MoHf2S6 (R-3)

This crystal was derived from MoSn2S6 (R-3; itself made from SnS2 by substitution) by replacing Sn by Hf.

The geometry is from rVV10 (our DFT code, 420 eV cutoff) under symmetry constraints. Single-point runs followed with the hybrid HSE06 (our DFT code). Values from r2SCAN+rVV10 (our DFT code) follow a separate relaxation.

Computing times, on virtual CPUs of a shared AMD EPYC server
Method | k-points | One run
rVV10 (our DFT code) | 6×6×6 | 59 s on 1 CPU
r2SCAN+rVV10 (our DFT code) | 6×6×6 | 39 s on 2 CPUs
r2SCAN-L (VASP) | 6×6×6 | not given
HSE06 (our DFT code) | 6×6×6 | 1.8 min on 12 CPUs
PBEsol+DMFT (w2dynamics) | 6×6×6 | not given
One run is the wall time to compute the 9-atom cell from scratch, at fixed geometry with those k-points, plus any analysis of its bands, orbitals and charges, which differs between methods. DMFT's k-points and times are for primitive cells, which can have fewer atoms, and one run covers its bands and all the iterations of its loop.

The formation energy's elemental references include the S8 molecule. HSE06 tends to make a metal's bands too wide and its moments too large, so a GGA is often nearer to measurement. Bulk MoHf2S6 was computed with parallel spins. At its relaxed geometry under rVV10, the lower of two antiparallel starts ends about 20 meV per magnetic atom higher, and no other order was tried. The geometry comes from the rVV10 functional, which tends to make lattice constants too large, by up to about 3%.

Property | Method and value
Formation energy (eV/atom) | rVV10 gives −1.300, r2SCAN+rVV10 gives −1.453
Spin moment per atom (μB) | rVV10 gives 0.22, HSE06 gives 0.22, r2SCAN+rVV10 gives 0.22
Volume per atom (Å³) | rVV10 gives 21.43, r2SCAN+rVV10 gives 21.08
Bulk modulus (GPa) | rVV10 gives 41, r2SCAN+rVV10 gives 40

It has no band gap in rVV10, and the states at the Fermi level are mainly Mo d and S p. It has none in HSE06 either. The hybrid HISS in our DFT code has no result, as its electronic state failed the program's own checks. Dynamical mean-field theory (PBEsol+DMFT in w2dynamics; U = 3.2 eV and J = 0.53 eV on Mo d; a static U of 3 eV on S p) describes the paramagnet at 600 K. Such results depend on U and J, and some true Mott insulators stay metals. The paramagnet is a bad metal, in which d electrons of Mo scatter too strongly to form quasiparticles, so it has no mass enhancement. It has unscreened d moments of up to 1.6 μB.

At 0 K, rVV10 finds no imaginary vibration at the zone centre.

data_MoHf2S6
_symmetry_space_group_name_H-M 'R-3'
_symmetry_Int_Tables_number 148
_cell_length_a 6.191
_cell_length_b 6.191
_cell_length_c 17.43
_cell_angle_alpha 90
_cell_angle_beta 90
_cell_angle_gamma 120
loop_
_atom_site_label
_atom_site_fract_x
_atom_site_fract_y
_atom_site_fract_z
S1 0.3414 0.0079 0.2487
Mo1 0 0 0
Hf1 0 0 0.3333